Relaxed structures: Zn2SeTe

One point defect at a time was put into Zn2SeTe: Te-on-Se antisite; Te vacancy; Se-on-Te antisite. The perfect cell has 32 atoms. Its lattice was held, and the atoms relaxed.

A neutral Te-on-Se antisite in Zn2SeTe (P-4m2), 32-atom cell, relaxed in PBEsol (VASP):
{"group": "I-42m", "cell": {"a": 11.731, "c": 11.68}, "sites": [["Se", "2b", 0, 0, 0.5], ["Se", "4c", 0, 0.5, 0], ["Se", "8i", 0.2476, 0.2476, 0.4997], ["Te", "2a", 0, 0, 0], ["Te", "16j", 0.0003, 0.2518, 0.7483], ["Zn", "8i", 0.1237, 0.1237, 0.6162], ["Zn", "8i", 0.1321, 0.1321, 0.1218], ["Zn", "16j", 0.1242, 0.3752, 0.8851]]}
